Relaxed structures from a DFT study of Li on Ga's site in Ga2O3 (C2/m)

They can include metastable forms and reference structures, such as a clean host or a free molecule. Learned potentials proposed many of the starting structures, and made any amorphous part.

A periodic cell (Ga31LiO48, charge -2), relaxed in r2SCAN:
80
Lattice="7.5168 1.5199 -5.6385 -6.1282 7.5993 -0.0024 4.7396 7.5993 5.6432" pbc="T T T"
O 3.421 6.076 -5.276
Ga 5.356 3.025 -4.579
Ga 5.312 6.067 -4.596
O 7.18 3.014 -4.291
O 1.046 7.614 -4.291
Ga 8.182 4.459 -3.994
Ga 2.05 6.172 -3.982
Li 2.104 9.118 -3.978
O 4.873 1.517 -3.434
O 4.921 4.561 -3.429
O 4.981 7.581 -3.433
O 2.559 3.037 -2.186
O 2.57 6.077 -2.204
O 8.671 7.597 -2.222
O 2.609 9.117 -2.17
O 2.57 12.157 -2.219
Ga 5.426 4.558 -1.668
Ga -0.707 6.081 -1.678
Ga 5.412 7.597 -1.659
Ga -0.676 9.123 -1.7
Ga 5.415 10.632 -1.656
O 0.301 4.566 -1.379
O 6.421 6.078 -1.377
O 0.286 7.592 -1.363
O 6.416 9.114 -1.365
O 0.293 10.648 -1.358
O 6.415 12.154 -1.361
Ga 8.335 6.067 -1.062
Ga 2.221 7.643 -1.103
Ga 2.225 10.595 -1.107
Ga 2.217 1.489 -1.007
Ga 2.208 4.568 -1.041
Ga 8.333 9.117 -1.047
O 4.098 4.574 -0.351
O -2.013 6.044 -0.358
O 10.194 9.12 -0.378
O -1.995 9.156 -0.366
O 4.081 13.661 -0.378
O 4.111 7.591 -0.321
O 4.109 10.647 -0.327
O -4.043 7.606 0.287
O 8.173 7.591 0.34
O 2.039 12.152 0.345
O 2.046 3.053 0.362
O 2.036 6.089 0.359
O 2.036 9.112 0.405
O 8.17 10.644 0.36
Ga -2.271 7.6 1.04
Ga -2.199 10.645 1.033
Ga 3.932 12.16 1.039
Ga 3.924 6.095 1.06
Ga 3.917 9.121 1.07
Ga 3.964 15.207 1.056
O -0.293 4.523 1.37
O 5.847 6.087 1.361
O -0.33 7.588 1.378
O 5.843 9.14 1.37
O -0.293 10.658 1.389
O 5.839 12.179 1.395
Ga 0.673 6.059 1.639
Ga 6.843 7.614 1.653
Ga 0.667 9.11 1.658
Ga 6.847 10.666 1.681
Ga 0.723 12.17 1.667
O 3.579 4.568 2.203
O 3.59 7.604 2.239
O -2.527 9.139 2.206
O 3.564 10.651 2.219
O 3.524 13.662 2.202
O 1.14 9.125 3.436
O 1.157 12.173 3.45
O 1.197 15.197 3.407
Ga 4.065 7.604 4.031
Ga 4.044 10.645 3.992
Ga -2.087 12.157 3.977
O 5.052 9.134 4.231
O -1.083 13.669 4.227
Ga 0.807 10.65 4.61
Ga 0.812 13.716 4.642
O 2.691 10.648 5.269

A periodic cell (Ga31LiO48, atomic moments summing to 1.7 μB), relaxed in r2SCAN:
80
Lattice="7.5168 1.5199 -5.6385 -6.1282 7.5993 -0.0024 4.7396 7.5993 5.6432" pbc="T T T"
O 3.435 6.082 -5.278
Ga 5.285 3.034 -4.604
Ga 5.325 6.077 -4.594
O 7.211 3.006 -4.319
O 1.079 7.623 -4.326
Li 2.178 9.115 -4.055
Ga 8.241 4.512 -3.978
Ga 2.107 6.114 -3.978
O 4.928 1.518 -3.449
O 4.95 4.551 -3.438
O 4.974 7.587 -3.428
O 2.546 3.026 -2.19
O 2.567 6.084 -2.205
O 8.676 7.596 -2.217
O 2.539 9.119 -2.206
O 2.572 12.147 -2.208
Ga 5.417 4.562 -1.662
Ga -0.699 6.075 -1.673
Ga 5.432 7.593 -1.659
Ga -0.69 9.124 -1.688
Ga 5.434 10.637 -1.66
O 0.304 4.561 -1.377
O 6.419 6.071 -1.355
O 0.31 7.598 -1.449
O 6.417 9.115 -1.357
O 0.311 10.648 -1.439
O 6.419 12.161 -1.366
Ga 8.327 6.073 -1.059
Ga 2.209 7.611 -1.054
Ga 8.322 9.119 -1.058
Ga 2.209 10.626 -1.051
Ga 2.236 1.488 -1.011
Ga 2.206 4.557 -1.044
O 4.089 4.572 -0.353
O -1.998 6.045 -0.356
O 10.192 9.119 -0.359
O -1.99 9.158 -0.365
O 4.095 10.63 -0.352
O 4.08 13.674 -0.363
O 4.094 7.609 -0.347
O -4.019 7.605 0.278
O 8.147 7.595 0.338
O 2.054 3.043 0.362
O 2.036 6.087 0.355
O 2.034 9.113 0.38
O 8.146 10.643 0.354
O 2.039 12.155 0.353
Ga -2.249 7.601 1.042
Ga -2.189 10.643 1.04
Ga 3.927 12.159 1.043
Ga 3.891 15.202 1.033
Ga 3.918 6.087 1.052
Ga 3.912 9.12 1.062
O -0.312 7.59 1.344
O -0.285 4.519 1.38
O 5.822 6.085 1.398
O 5.816 9.138 1.404
O -0.281 10.656 1.354
O 5.835 12.184 1.381
Ga 0.678 6.064 1.646
Ga 6.819 7.613 1.647
Ga 0.674 9.112 1.659
Ga 6.825 10.657 1.677
Ga 0.713 12.172 1.67
O 3.576 4.569 2.209
O 3.595 7.601 2.24
O -2.537 9.133 2.208
O 3.568 10.645 2.217
O 3.56 13.68 2.197
O 1.152 9.126 3.433
O 1.173 15.202 3.403
O 1.152 12.185 3.453
Ga 4.04 7.603 4.019
Ga 4.031 10.656 3.987
Ga -2.1 12.148 3.976
O 5.011 9.133 4.387
O -1.122 13.67 4.388
Ga 0.806 10.652 4.599
Ga 0.842 13.721 4.635
O 2.692 10.636 5.283

A periodic cell (Ga31LiO48, charge +2), relaxed in r2SCAN:
80
Lattice="7.5168 1.5199 -5.6385 -6.1282 7.5993 -0.0024 4.7396 7.5993 5.6432" pbc="T T T"
O 3.477 6.101 -5.327
Ga 5.411 6.111 -4.704
Ga 5.21 3.008 -4.633
O 7.223 2.911 -4.133
Ga 8.338 4.453 -3.909
Li 3.039 8.32 -3.871
Ga 2.75 5.448 -3.796
O 4.876 1.513 -3.471
O 4.892 7.599 -3.481
O 4.67 4.628 -3.448
O 1.332 9.256 -3.347
O 2.415 9.34 -2.408
O 2.535 3.009 -2.217
O 2.502 6.107 -2.159
O 8.677 7.592 -2.2
O 2.591 12.171 -2.149
Ga 5.334 4.609 -1.666
Ga -0.627 6.098 -1.698
Ga 5.396 7.623 -1.694
Ga -0.693 9.168 -1.716
Ga 5.403 10.662 -1.692
O 0.285 4.544 -1.355
O 6.374 6.093 -1.416
O 0.329 7.654 -1.443
O 6.397 9.133 -1.42
O 0.256 10.726 -1.427
O 6.422 12.164 -1.39
Ga 8.289 6.09 -1.053
Ga 8.288 9.128 -1.098
Ga 2.209 1.453 -1.038
Ga 2.155 4.496 -0.989
Ga 2.133 7.549 -0.922
Ga 2.133 10.746 -0.94
O -1.943 6.043 -0.398
O 4.01 7.65 -0.424
O -1.986 9.163 -0.394
O 4.061 10.639 -0.382
O 4.031 4.567 -0.346
O 10.197 9.076 -0.33
O 4.096 13.72 -0.332
O -3.979 7.573 0.222
O 8.05 7.583 0.308
O 1.986 9.141 0.308
O 8.111 10.614 0.334
O 2.032 2.992 0.352
O 1.99 6.053 0.377
O 2.044 12.211 0.39
Ga -2.176 7.633 0.943
Ga 3.866 9.125 1.035
Ga -2.187 10.628 1.034
Ga 4.022 12.192 1.027
Ga 3.693 15.214 0.988
Ga 3.868 6.048 1.083
O -0.292 7.55 1.344
O 5.75 9.03 1.31
O -0.279 4.424 1.435
O 5.763 6.013 1.357
O -0.284 10.627 1.357
O 5.958 12.113 1.389
Ga 6.731 7.528 1.634
Ga 0.658 6.008 1.687
Ga 0.661 9.088 1.66
Ga 6.761 10.474 1.659
Ga 0.694 12.142 1.679
O 3.525 4.529 2.221
O 3.533 7.593 2.203
O -2.555 9.109 2.169
O 3.598 10.675 2.179
O 3.723 13.743 2.16
O 1.205 15.187 3.34
O 1.199 9.123 3.417
O 1.204 12.173 3.437
Ga 4.035 7.586 3.992
Ga 4.043 10.621 3.962
Ga -2.088 12.168 3.986
O 5.021 9.106 4.287
O -1.107 13.678 4.356
Ga 0.804 10.646 4.548
Ga 0.84 13.73 4.563
O 2.732 10.572 5.328

A periodic cell (Ga31LiO48, charge +4, atomic moments summing to 3.5 μB), relaxed in r2SCAN:
80
Lattice="7.5168 1.5199 -5.6385 -6.1282 7.5993 -0.0024 4.7396 7.5993 5.6432" pbc="T T T"
O 3.464 6.153 -5.322
Ga 5.21 3.066 -4.687
Ga 5.336 6.062 -4.626
O 7.172 3.091 -4.443
O 1.042 7.553 -4.443
Ga 2.146 6.107 -4.014
O 3.109 9.098 -3.609
O 5.051 1.52 -3.46
O 4.945 4.551 -3.478
O 5.041 7.628 -3.479
Li 0.961 9.124 -3.439
O 2.744 9.115 -2.409
O 2.608 3.091 -2.283
O 2.589 6.138 -2.229
O 8.71 7.582 -2.194
O 2.558 12.114 -2.242
Ga 5.435 4.521 -1.712
Ga -0.665 6.107 -1.693
Ga 5.451 7.568 -1.661
Ga 5.451 10.641 -1.671
O 0.384 7.658 -1.556
Ga -0.788 9.108 -1.633
O 0.367 10.567 -1.572
Ga 5.399 13.674 -1.636
O 0.318 4.583 -1.393
O 6.419 6.038 -1.382
O 6.421 9.106 -1.402
O 6.429 12.17 -1.41
Ga 2.2 1.663 -1.167
Ga 2.242 4.576 -1.093
Ga 8.314 6.08 -1.076
Ga 8.31 9.116 -1.089
Ga 2.182 7.46 -0.886
Ga 2.18 10.781 -0.912
O 4.121 4.516 -0.381
O -2.058 6.188 -0.388
O 4.088 7.604 -0.374
O -2.121 9.011 -0.36
O 10.169 9.125 -0.371
O 4.083 10.628 -0.397
O 4.04 13.654 -0.373
O 2.061 9.124 0.211
O 2.07 3.002 0.322
O 8.125 10.656 0.296
O 2.082 6.012 0.367
O 8.106 7.607 0.356
O 2.023 12.184 0.363
Ga 3.965 9.124 1.021
Ga -2.198 10.651 1.048
Ga 3.817 15.177 0.962
Ga 3.961 6.069 1.069
Ga -1.927 7.583 1.054
Ga 3.943 12.189 1.064
O -0.096 7.581 1.248
O -0.271 10.597 1.238
O -0.279 4.549 1.341
O 5.825 6.087 1.431
O 5.835 9.136 1.423
O 5.841 12.212 1.352
Ga 0.733 3.033 1.618
Ga 0.796 9.142 1.628
Ga 6.802 10.681 1.595
Ga 0.651 12.142 1.614
Ga 0.76 6.015 1.689
Ga 6.81 7.609 1.687
O 3.592 4.557 2.216
O 3.597 7.612 2.216
O -2.478 9.068 2.155
O 3.581 10.635 2.179
O 3.535 13.711 2.201
O 1.197 9.11 3.394
O 1.185 12.105 3.362
O 1.016 15.211 3.543
Ga 4.016 7.612 4.006
Ga 4.017 10.68 3.963
O 5.002 9.143 4.475
Ga 0.807 10.61 4.539
Ga 0.856 13.551 4.471
O -1.117 13.689 4.484
O 2.668 10.682 5.24

A periodic cell (Ga31LiO48, charge -1, atomic moments summing to 0.8 μB), relaxed in r2SCAN:
80
Lattice="7.5168 1.5199 -5.6385 -6.1282 7.5993 -0.0024 4.7396 7.5993 5.6432" pbc="T T T"
O 3.427 6.077 -5.277
Ga 5.331 3.033 -4.589
Ga 5.317 6.073 -4.593
O 7.198 3.011 -4.29
O 1.065 7.616 -4.29
Ga 8.208 4.486 -3.985
Ga 2.075 6.144 -3.98
Li 2.13 9.114 -4.033
O 4.912 1.517 -3.439
O 4.935 4.559 -3.431
O 4.97 7.587 -3.429
O 2.558 3.032 -2.19
O 2.566 6.079 -2.204
O 8.677 7.598 -2.217
O 2.55 9.118 -2.193
O 2.568 12.154 -2.211
Ga 5.421 4.561 -1.664
Ga -0.705 6.077 -1.674
Ga 5.426 7.595 -1.659
Ga -0.684 9.123 -1.688
Ga 5.429 10.636 -1.659
O 0.301 4.563 -1.379
O 6.423 6.076 -1.37
O 0.29 7.594 -1.386
O 6.42 9.115 -1.361
O 0.294 10.649 -1.38
O 6.419 12.157 -1.36
Ga 8.334 6.073 -1.058
Ga 2.202 7.616 -1.072
Ga 2.205 10.621 -1.073
Ga 2.222 1.49 -1.012
Ga 2.205 4.56 -1.043
Ga 8.333 9.118 -1.049
O 4.091 4.574 -0.352
O -2.008 6.044 -0.356
O 10.203 9.119 -0.366
O -1.996 9.157 -0.363
O 4.086 13.667 -0.37
O 4.095 7.606 -0.345
O 4.095 10.634 -0.349
O -4.033 7.605 0.276
O 8.169 7.595 0.343
O 2.047 3.049 0.362
O 2.035 6.086 0.36
O 2.032 9.113 0.388
O 8.167 10.642 0.36
O 2.039 12.157 0.351
Ga -2.262 7.601 1.039
Ga -2.197 10.643 1.037
Ga 3.93 12.16 1.04
Ga 3.941 15.201 1.046
Ga 3.92 6.09 1.055
Ga 3.915 9.12 1.064
O -0.29 4.524 1.376
O 5.836 6.087 1.369
O -0.324 7.59 1.372
O 5.832 9.139 1.376
O -0.291 10.656 1.382
O 5.837 12.179 1.387
Ga 0.675 6.063 1.646
Ga 6.832 7.614 1.648
Ga 0.671 9.111 1.661
Ga 6.838 10.661 1.677
Ga 0.716 12.172 1.67
O 3.576 4.567 2.204
O 3.592 7.602 2.233
O -2.54 9.134 2.209
O 3.565 10.648 2.212
O 3.543 13.67 2.2
O 1.151 9.125 3.436
O 1.194 15.2 3.401
O 1.16 12.176 3.451
Ga 4.058 7.602 4.02
Ga 4.039 10.648 3.985
Ga -2.088 12.154 3.974
O 5.037 9.133 4.285
O -1.094 13.669 4.284
Ga 0.811 10.65 4.606
Ga 0.825 13.716 4.635
O 2.696 10.641 5.278

A periodic cell (Ga31LiO48, charge +1, atomic moments summing to 2.5 μB), relaxed in r2SCAN:
80
Lattice="7.5168 1.5199 -5.6385 -6.1282 7.5993 -0.0024 4.7396 7.5993 5.6432" pbc="T T T"
O 3.445 6.085 -5.274
Ga 5.249 3.043 -4.633
Ga 5.33 6.081 -4.597
O 7.215 3.046 -4.387
O 1.083 7.587 -4.385
Li 2.173 9.116 -4.095
Ga 8.264 4.556 -3.978
Ga 2.13 6.075 -3.977
O 4.972 1.521 -3.466
O 4.964 4.543 -3.444
O 4.951 7.594 -3.421
O 2.548 3.01 -2.193
O 2.565 6.086 -2.2
O 8.679 7.598 -2.213
O 2.477 9.117 -2.209
O 2.562 12.135 -2.202
Ga 5.428 4.548 -1.67
Ga -0.678 6.08 -1.674
Ga 5.443 7.584 -1.659
Ga -0.708 9.122 -1.692
Ga 5.446 10.643 -1.656
O 0.349 7.621 -1.481
O 0.346 10.622 -1.477
O 0.315 4.56 -1.377
O 6.422 6.06 -1.358
O 6.414 9.113 -1.359
O 6.419 12.17 -1.365
Ga 8.323 6.08 -1.061
Ga 8.31 9.124 -1.069
Ga 2.239 1.483 -1.004
Ga 2.218 4.535 -1.047
Ga 2.209 7.55 -0.982
Ga 2.204 10.683 -0.975
O 4.104 4.563 -0.361
O -1.979 6.053 -0.359
O 4.087 7.613 -0.357
O 10.173 9.121 -0.358
O -1.981 9.158 -0.365
O 4.084 10.623 -0.361
O 4.064 13.668 -0.362
O -4.002 7.604 0.273
O 8.135 7.6 0.336
O 8.131 10.648 0.349
O 2.064 3.041 0.365
O 2.043 6.067 0.365
O 2.031 9.112 0.363
O 2.04 12.169 0.373
Ga -2.237 7.6 1.042
Ga -2.185 10.638 1.046
Ga 3.86 15.199 1.009
Ga 3.928 6.075 1.059
Ga 3.917 9.12 1.066
Ga 3.936 12.168 1.056
O -0.304 7.596 1.33
O -0.278 10.655 1.338
O -0.284 4.537 1.384
O 5.816 6.084 1.4
O 5.806 9.128 1.407
O 5.838 12.17 1.383
Ga 6.811 7.609 1.648
Ga 0.679 6.077 1.656
Ga 0.676 9.117 1.66
Ga 6.816 10.639 1.678
Ga 0.7 12.175 1.682
O 3.58 4.564 2.216
O 3.593 7.6 2.24
O -2.559 9.122 2.217
O 3.569 10.645 2.217
O 3.581 13.698 2.199
O 1.152 9.132 3.43
O 1.161 15.205 3.402
O 1.147 12.198 3.456
Ga 4.022 7.605 4.022
Ga 4.026 10.661 3.992
Ga -2.107 12.155 3.987
O 4.989 9.133 4.453
O -1.141 13.678 4.455
Ga 0.805 10.661 4.59
Ga 0.851 13.726 4.639
O 2.681 10.643 5.279

A periodic cell (Ga31LiO48, charge +3, atomic moments summing to 0.9 μB), relaxed in r2SCAN:
80
Lattice="7.5168 1.5199 -5.6385 -6.1282 7.5993 -0.0024 4.7396 7.5993 5.6432" pbc="T T T"
O 3.464 6.119 -5.296
Ga 5.147 3.016 -4.654
Ga 5.41 6.112 -4.707
O 7.241 3.004 -4.126
Ga 8.408 4.565 -3.883
Li 3.102 8.092 -3.932
Ga 2.756 5.386 -3.786
O 1.483 9.349 -3.591
O 4.991 1.519 -3.466
O 4.919 7.599 -3.47
O 4.673 4.611 -3.446
O 2.38 9.384 -2.565
O 2.535 2.992 -2.223
O 2.519 6.091 -2.163
O 8.67 7.604 -2.186
O 2.594 12.19 -2.118
Ga 5.339 4.599 -1.662
Ga -0.628 6.096 -1.695
Ga 5.396 7.615 -1.677
Ga -0.703 9.154 -1.675
Ga 5.396 10.665 -1.682
O 0.358 7.654 -1.48
O 0.284 10.709 -1.465
O 0.282 4.538 -1.354
O 6.373 6.085 -1.396
O 6.383 9.135 -1.407
O 6.412 12.169 -1.39
Ga 8.27 9.137 -1.094
Ga 2.195 1.446 -1.034
Ga 2.156 4.476 -0.997
Ga 8.283 6.116 -1.028
Ga 2.121 7.475 -0.875
Ga 2.124 10.799 -0.888
O -1.944 6.053 -0.39
O 3.992 7.642 -0.427
O -1.997 9.153 -0.377
O 4.04 10.637 -0.384
O 4.036 4.554 -0.344
O 10.182 9.093 -0.327
O 4.089 13.73 -0.315
O -3.993 7.56 0.235
O 2.041 2.987 0.348
O 8.049 7.602 0.33
O 1.974 9.143 0.253
O 8.074 10.613 0.344
O 1.982 6.022 0.392
O 2.035 12.232 0.415
Ga -2.178 7.63 0.958
Ga 3.853 9.118 1.024
Ga -2.183 10.627 1.041
Ga 3.697 15.212 0.994
Ga 3.864 6.034 1.098
Ga 4.013 12.2 1.051
O -0.287 7.574 1.329
O 5.722 9.008 1.324
O -0.281 10.63 1.34
O -0.28 4.452 1.445
O 5.751 6.015 1.378
O 5.941 12.098 1.393
Ga 6.727 7.522 1.647
Ga 0.646 6.039 1.705
Ga 0.676 9.101 1.659
Ga 6.717 10.455 1.664
Ga 0.679 12.149 1.698
O 3.503 4.516 2.23
O 3.492 7.592 2.195
O -2.584 9.106 2.18
O 3.579 10.664 2.179
O 3.703 13.747 2.171
O 1.189 9.133 3.42
O 1.212 15.195 3.35
O 1.199 12.178 3.451
Ga 4.01 7.59 3.981
Ga 4.028 10.62 3.964
Ga -2.101 12.174 3.998
O 5.003 9.102 4.317
O -1.12 13.688 4.35
Ga 0.787 10.656 4.547
Ga 0.83 13.733 4.559
O 2.711 10.578 5.333

A periodic cell (Ga31LiO48, charge +3, atomic moments summing to 2.6 μB), relaxed in r2SCAN:
80
Lattice="7.5168 1.5199 -5.6385 -6.1282 7.5993 -0.0024 4.7396 7.5993 5.6432" pbc="T T T"
O 3.456 6.164 -5.322
Ga 5.299 3.073 -4.656
Ga 5.335 6.07 -4.612
O 7.14 3.046 -4.333
O 1.017 7.536 -4.343
Ga 8.178 4.47 -4.024
Ga 2.156 6.098 -4.003
O 3.001 9.193 -3.712
O 4.879 4.583 -3.469
O 5.041 7.63 -3.475
O 4.999 1.5 -3.44
Li 0.927 9.145 -3.399
O 2.777 9.14 -2.481
O 2.637 3.098 -2.279
O 2.58 6.136 -2.215
O 8.719 7.58 -2.195
O 2.554 12.121 -2.236
Ga 5.42 4.527 -1.718
Ga -0.668 6.109 -1.688
Ga 5.458 7.576 -1.667
Ga 5.462 10.645 -1.665
Ga -0.82 9.106 -1.623
Ga 5.423 13.681 -1.628
O 0.373 7.663 -1.541
O 0.314 10.571 -1.478
O 0.32 4.588 -1.404
O 6.418 6.039 -1.383
O 6.441 9.11 -1.41
O 6.448 12.17 -1.394
Ga 2.175 1.663 -1.181
Ga 2.237 4.565 -1.079
Ga 8.321 6.073 -1.083
Ga 8.337 9.118 -1.086
Ga 2.179 7.463 -0.886
Ga 2.162 10.782 -0.928
O 4.113 4.525 -0.365
O -2.058 6.189 -0.388
O 4.087 7.613 -0.387
O 10.193 9.104 -0.376
O 4.08 10.626 -0.406
O 4.057 13.65 -0.366
O -2.149 9.007 -0.342
O 2.059 9.125 0.203
O 2.045 3.001 0.324
O 8.115 7.594 0.347
O 8.177 10.651 0.3
O 2.075 6.013 0.374
O 2.025 12.188 0.367
Ga 3.981 9.127 1.016
Ga 3.821 15.183 0.971
Ga 3.958 6.065 1.071
Ga -1.946 7.584 1.072
Ga -2.224 10.645 1.058
Ga 3.953 12.184 1.056
O -0.284 4.532 1.342
O -0.103 7.573 1.256
O -0.286 10.592 1.275
O 5.829 6.09 1.427
O 5.863 9.143 1.38
O 5.858 12.197 1.353
Ga 0.792 9.136 1.623
Ga 6.848 10.677 1.593
Ga 0.65 12.138 1.612
Ga 0.751 5.993 1.691
Ga 6.821 7.612 1.684
O 3.599 4.558 2.227
O 3.593 7.61 2.193
O -2.471 9.076 2.171
O 3.572 10.641 2.158
O 3.54 13.699 2.204
O 1.218 9.108 3.39
O 1.193 12.102 3.359
O 1.061 15.204 3.526
Ga 4.03 10.675 3.945
Ga 4.037 7.623 3.992
O 5.036 9.151 4.26
O -1.097 13.698 4.449
Ga 0.834 10.603 4.545
Ga 0.857 13.553 4.464
O 2.687 10.701 5.236

A periodic cell (Ga31LiO48, charge -2), relaxed in r2SCAN:
80
Lattice="7.5168 1.5199 -5.6385 -6.1282 7.5993 -0.0024 4.7396 7.5993 5.6432" pbc="T T T"
O 3.408 6.031 -5.299
Ga 5.347 3.042 -4.591
Ga 5.307 6.138 -4.586
O 1.131 7.615 -4.259
O 7.257 3.031 -4.245
Ga 8.237 4.564 -3.965
Ga 2.115 6.089 -3.967
Ga 2.2 9.124 -3.992
O 4.984 1.525 -3.439
O 4.968 4.551 -3.442
O 4.801 7.51 -3.401
O 2.54 3.039 -2.219
O 2.531 6.069 -2.184
O 8.705 7.598 -2.196
O 2.553 9.12 -2.185
O 2.545 12.18 -2.182
Ga 5.43 4.575 -1.666
Ga 5.393 7.6 -1.714
Ga 5.4 10.624 -1.721
Ga -0.718 6.083 -1.642
Ga -0.707 9.138 -1.646
O 0.299 4.56 -1.384
O 6.424 6.095 -1.351
O 0.291 7.607 -1.382
O 6.408 9.112 -1.362
O 0.312 10.659 -1.374
O 6.425 12.13 -1.366
Ga 8.329 9.119 -1.052
Ga 2.245 1.49 -1.023
Ga 2.201 4.545 -1.039
Ga 8.33 6.095 -1.034
Ga 2.193 7.599 -1.034
Ga 2.211 10.644 -1.041
O 4.092 4.581 -0.363
O -2.048 5.956 -0.406
O 10.241 9.113 -0.355
O -2.047 9.233 -0.413
O 4.109 13.681 -0.358
O 4.085 7.603 -0.345
O 4.094 10.644 -0.346
O -4.151 7.595 0.247
O 2.013 3.073 0.339
O 2.032 6.083 0.365
O 8.185 7.602 0.36
O 2.036 9.13 0.369
O 8.176 10.617 0.361
O 2.043 12.168 0.371
Ga 3.92 6.069 1.041
Ga 3.923 9.117 1.045
Ga -2.217 10.567 1.044
Ga 3.939 12.164 1.048
Li -2.242 7.603 1.074
Ga 3.963 15.209 1.054
O -0.293 4.558 1.398
O 5.837 6.075 1.364
O -0.305 7.596 1.405
O 5.835 9.117 1.367
O -0.297 10.628 1.376
O 5.844 12.167 1.371
Ga 0.666 6.108 1.663
Ga 6.832 7.596 1.65
Ga 0.666 9.081 1.664
Ga 6.829 10.64 1.655
Ga 0.69 12.145 1.665
O 3.58 4.552 2.191
O 3.586 7.596 2.212
O -2.713 9.192 2.232
O 3.582 10.644 2.207
O 3.601 13.687 2.2
O 1.185 9.12 3.441
O 1.156 12.143 3.43
O 1.209 15.188 3.399
Ga 4.077 7.587 3.989
Ga 4.047 10.638 3.987
Ga -2.074 12.133 3.961
O 5.052 9.122 4.239
O -1.075 13.652 4.235
Ga 0.819 10.634 4.602
Ga 0.856 13.694 4.625
O 2.714 10.606 5.289

A periodic cell (Ga31LiO48), relaxed in r2SCAN:
80
Lattice="7.5168 1.5199 -5.6385 -6.1282 7.5993 -0.0024 4.7396 7.5993 5.6432" pbc="T T T"
O 3.445 6.053 -5.274
Ga 5.393 5.963 -4.838
Ga 5.349 3.017 -4.601
O 7.244 3.062 -4.268
O 1.117 7.602 -4.295
Ga 8.234 4.578 -3.971
Ga 2.08 6.075 -3.994
Ga 2.16 9.127 -4.006
O 4.977 4.622 -3.509
O 4.988 1.53 -3.426
O 4.713 8.361 -3.161
O 4.719 9.882 -3.166
O 2.559 3.049 -2.195
O 2.578 6.114 -2.225
O 8.759 7.578 -2.203
O 2.311 9.133 -2.175
O 2.592 12.162 -2.2
Ga 5.433 4.635 -1.741
Ga -0.736 6.067 -1.651
Ga -0.662 9.147 -1.652
Ga 5.447 7.706 -1.552
Ga 5.449 10.541 -1.556
O 6.421 6.166 -1.488
O 6.387 12.095 -1.454
O 0.298 4.555 -1.368
O 0.243 7.579 -1.322
O 0.254 10.725 -1.335
O 6.523 9.121 -1.171
Ga 2.193 4.587 -1.082
Ga 2.249 1.478 -1.022
Ga 8.348 6.093 -1.04
Ga 2.159 7.611 -1.035
Ga 8.419 9.106 -1.047
Ga 2.171 10.65 -1.03
O 4.099 4.655 -0.434
O -2.051 5.957 -0.359
O -2.018 9.231 -0.372
O 4.112 13.655 -0.361
O 4.06 7.63 -0.323
O 10.264 9.105 -0.34
O 4.064 10.627 -0.326
O -4.174 7.587 0.236
O 2.035 6.074 0.345
O 2.014 12.176 0.349
O 2.073 3.043 0.385
O 8.205 7.581 0.37
O 2.018 9.134 0.383
O 8.201 10.649 0.373
Li -2.087 7.595 0.807
Ga -2.122 10.755 0.793
Ga 3.928 12.159 1.038
Ga 3.911 6.11 1.051
Ga 3.895 9.12 1.082
Ga 3.957 15.192 1.066
O 5.838 6.08 1.315
O 5.848 12.139 1.348
O -0.314 4.579 1.394
O 5.82 9.11 1.427
O -0.335 10.613 1.416
O -0.305 7.584 1.457
Ga 0.696 6.114 1.667
Ga 6.848 7.594 1.662
Ga 0.67 9.071 1.673
Ga 6.851 10.62 1.668
Ga 0.683 12.149 1.671
O 3.589 4.505 2.136
O 3.559 7.591 2.233
O 3.551 10.656 2.199
O 3.596 13.666 2.203
O 1.194 9.109 3.439
O 1.142 12.141 3.441
O 1.244 15.175 3.411
Ga 4.094 10.613 3.936
Ga -2.116 12.119 3.927
Ga 4.093 7.576 3.999
O 5.075 9.107 4.237
O -1.088 13.619 4.194
Ga 0.799 10.607 4.567
Ga 0.819 13.692 4.623
O 2.731 10.564 5.214

A periodic cell (Ga31LiO48, atomic moments summing to 1.7 μB), relaxed in r2SCAN:
80
Lattice="7.5168 1.5199 -5.6385 -6.1282 7.5993 -0.0024 4.7396 7.5993 5.6432" pbc="T T T"
O 3.408 6.05 -5.283
Ga 5.327 3.033 -4.594
Ga 5.308 6.084 -4.628
O 7.228 3.04 -4.251
O 1.094 7.604 -4.233
Ga 8.214 4.563 -3.977
Ga 2.082 6.077 -3.985
Ga 2.136 9.123 -4.004
O 4.964 1.517 -3.433
O 4.955 4.554 -3.443
O 4.886 7.519 -3.399
O 2.548 3.041 -2.206
O 2.564 6.092 -2.206
O 8.695 7.598 -2.208
O 2.567 9.118 -2.206
O 2.583 12.157 -2.206
Ga 5.432 4.562 -1.669
Ga -0.719 9.137 -1.653
Ga 5.421 10.632 -1.658
Ga -0.726 6.076 -1.646
Ga 5.429 7.585 -1.65
O 0.31 4.568 -1.375
O 6.442 6.072 -1.364
O 6.432 9.11 -1.418
O 0.313 10.648 -1.376
O 6.427 12.144 -1.361
O 0.277 7.605 -1.304
Ga 2.226 1.49 -1.013
Ga 2.212 4.556 -1.039
Ga 8.346 6.082 -1.038
Ga 2.211 7.608 -1.037
Ga 8.345 9.115 -1.04
Ga 2.211 10.636 -1.041
O 4.093 4.593 -0.367
O -2.053 5.959 -0.391
O 10.234 9.112 -0.353
O -2.05 9.241 -0.397
O 4.102 13.674 -0.355
O 4.091 7.605 -0.346
O 4.09 10.631 -0.345
O -4.157 7.597 0.28
O 2.02 3.067 0.356
O 2.037 6.091 0.355
O 8.176 7.598 0.352
O 2.037 9.118 0.362
O 8.172 10.623 0.355
O 2.043 12.157 0.359
Li -2.276 7.6 1.013
Ga -2.208 10.627 1.012
Ga 3.935 15.202 1.049
Ga 3.931 6.08 1.053
Ga 3.928 9.119 1.064
Ga 3.928 12.161 1.053
O 5.843 9.115 1.348
O -0.304 4.565 1.384
O 5.841 6.08 1.368
O -0.33 7.594 1.355
O -0.299 10.634 1.367
O 5.834 12.151 1.375
Ga 0.696 6.086 1.659
Ga 6.84 7.598 1.665
Ga 0.687 9.108 1.658
Ga 6.836 10.633 1.661
Ga 0.699 12.156 1.664
O 3.576 4.555 2.196
O 3.577 7.597 2.214
O -2.624 9.182 2.229
O 3.567 10.645 2.21
O 3.584 13.684 2.209
O 1.168 9.111 3.43
O 1.152 12.152 3.439
O 1.211 15.195 3.419
Ga 4.068 7.595 3.989
Ga 4.053 10.641 3.983
Ga -2.079 12.147 3.969
O 5.051 9.126 4.242
O -1.085 13.661 4.261
Ga 0.82 10.633 4.6
Ga 0.838 13.703 4.63
O 2.71 10.607 5.279
